Relaxed structures: NiFe

The outermost plane of Fe on both faces of a (110) film of NiFe was replaced by Mn, Co or Mo. The film has 16 atoms in its cell. They relaxed, at the in-plane lattice that an earlier step gave it.

A (110) film of NiFe, about 10 Å thick ({110} on the underlying cubic axes), spin-polarized, relaxed in PBEsol:
16
Lattice="4.3174 -0.0005 0 -1.4801 4.0557 0 0 0 21.6622" pbc="T T F"
Fe 0 0 6.577
Ni 1.419 2.028 6.646
Ni 2.159 0 7.711
Fe -0.74 2.028 7.704
Ni 0 0 8.982
Fe 1.419 2.028 8.99
Fe 2.159 0 10.209
Ni -0.74 2.028 10.209
Fe 0 0 11.454
Ni 1.419 2.028 11.453
Ni 2.159 0 12.68
Fe -0.74 2.028 12.672
Ni 0 0 13.952
Fe 1.419 2.028 13.958
Ni -0.74 2.028 15.016
Fe 2.159 0 15.085

A (110) film of NiFe, about 10 Å thick ({110} on the underlying cubic axes), spin-polarized, relaxed in r2SCAN:
16
Lattice="4.3174 -0.0005 0 -1.4801 4.0557 0 0 0 21.6622" pbc="T T F"
Fe 0 0 6.451
Ni 1.419 2.028 6.579
Ni 2.159 0 7.63
Fe -0.74 2.028 7.646
Ni 0 0 8.927
Fe 1.419 2.028 8.96
Fe 2.159 0 10.188
Ni -0.74 2.028 10.192
Fe 0 0 11.474
Ni 1.419 2.028 11.47
Ni 2.159 0 12.735
Fe -0.74 2.028 12.702
Ni 0 0 14.032
Fe 1.419 2.028 14.016
Ni -0.74 2.028 15.084
Fe 2.159 0 15.211

A (110) film of NiFe, about 10 Å thick ({110} on the underlying cubic axes), with Mn for the outermost Fe, spin-polarized, relaxed in PBEsol:
16
Lattice="4.3174 -0.0005 0 -1.4801 4.0557 0 0 0 21.5082" pbc="T T F"
Mn 0 0 6.319
Ni 1.419 2.028 6.577
Ni 2.159 0 7.662
Fe -0.74 2.028 7.673
Ni 0 0 8.888
Fe 1.419 2.028 8.923
Fe 2.159 0 10.133
Ni -0.74 2.028 10.139
Fe 0 0 11.376
Ni 1.419 2.028 11.369
Ni 2.159 0 12.62
Fe -0.74 2.028 12.586
Ni 0 0 13.846
Fe 1.419 2.028 13.835
Ni -0.74 2.028 14.931
Mn 2.159 0 15.189

A (110) film of NiFe, about 10 Å thick ({110} on the underlying cubic axes), with Mn for the outermost Fe, spin-polarized, relaxed in r2SCAN:
16
Lattice="4.3174 -0.0005 0 -1.4801 4.0557 0 0 0 21.5082" pbc="T T F"
Mn 0 0 6.141
Ni 1.419 2.028 6.498
Ni 2.159 0 7.588
Fe -0.74 2.028 7.585
Ni 0 0 8.864
Fe 1.419 2.028 8.892
Fe 2.159 0 10.114
Ni -0.74 2.028 10.127
Fe 0 0 11.394
Ni 1.419 2.028 11.382
Ni 2.159 0 12.644
Fe -0.74 2.028 12.616
Ni 0 0 13.92
Fe 1.419 2.028 13.923
Ni -0.74 2.028 15.01
Mn 2.159 0 15.367

A (110) film of NiFe, about 10 Å thick ({110} on the underlying cubic axes), with Co for the outermost Fe, spin-polarized, relaxed in PBEsol:
16
Lattice="4.3174 -0.0005 0 -1.4801 4.0557 0 0 0 21.5082" pbc="T T F"
Ni 1.419 2.028 6.544
Co 0 0 6.558
Ni 2.159 0 7.638
Fe -0.74 2.028 7.595
Ni 0 0 8.926
Fe 1.419 2.028 8.901
Fe 2.159 0 10.136
Ni -0.74 2.028 10.132
Fe 0 0 11.372
Ni 1.419 2.028 11.376
Ni 2.159 0 12.582
Fe -0.74 2.028 12.608
Ni 0 0 13.87
Fe 1.419 2.028 13.913
Co 2.159 0 14.95
Ni -0.74 2.028 14.964

A (110) film of NiFe, about 10 Å thick ({110} on the underlying cubic axes), with Co for the outermost Fe, spin-polarized, relaxed in r2SCAN:
16
Lattice="4.3174 -0.0005 0 -1.4801 4.0557 0 0 0 21.5082" pbc="T T F"
Co 0 0 6.464
Ni 1.419 2.028 6.473
Fe -0.74 2.028 7.526
Ni 2.159 0 7.561
Ni 0 0 8.885
Fe 1.419 2.028 8.864
Fe 2.159 0 10.12
Ni -0.74 2.028 10.123
Fe 0 0 11.388
Ni 1.419 2.028 11.386
Ni 2.159 0 12.623
Fe -0.74 2.028 12.644
Ni 0 0 13.947
Fe 1.419 2.028 13.982
Co 2.159 0 15.044
Ni -0.74 2.028 15.035

A (110) film of NiFe, about 10 Å thick ({110} on the underlying cubic axes), with Mo for the outermost Fe, spin-polarized, relaxed in PBEsol:
16
Lattice="4.3174 -0.0005 0 -1.4801 4.0557 0 0 0 21.5082" pbc="T T F"
Mo 0 0 6.481
Ni 1.419 2.028 6.508
Ni 2.159 0 7.646
Fe -0.74 2.028 7.602
Ni 0 0 8.93
Fe 1.419 2.028 8.879
Fe 2.159 0 10.136
Ni -0.74 2.028 10.14
Fe 0 0 11.372
Ni 1.419 2.028 11.368
Ni 2.159 0 12.578
Fe -0.74 2.028 12.629
Ni 0 0 13.862
Fe 1.419 2.028 13.906
Mo 2.159 0 15.027
Ni -0.74 2.028 15

A (110) film of NiFe, about 10 Å thick ({110} on the underlying cubic axes), with Mo for the outermost Fe, spin-polarized, relaxed in r2SCAN (doubtful):
16
Lattice="4.3174 -0.0005 0 -1.4801 4.0557 0 0 0 21.5082" pbc="T T F"
Mo 0 0 6.322
Ni 1.419 2.028 6.401
Fe -0.74 2.028 7.537
Ni 2.159 0 7.551
Fe 1.419 2.028 8.846
Ni 0 0 8.867
Fe 2.159 0 10.119
Ni -0.74 2.028 10.124
Fe 0 0 11.389
Ni 1.419 2.028 11.384
Ni 2.159 0 12.641
Fe -0.74 2.028 12.662
Ni 0 0 13.957
Fe 1.419 2.028 13.971
Ni -0.74 2.028 15.107
Mo 2.159 0 15.186
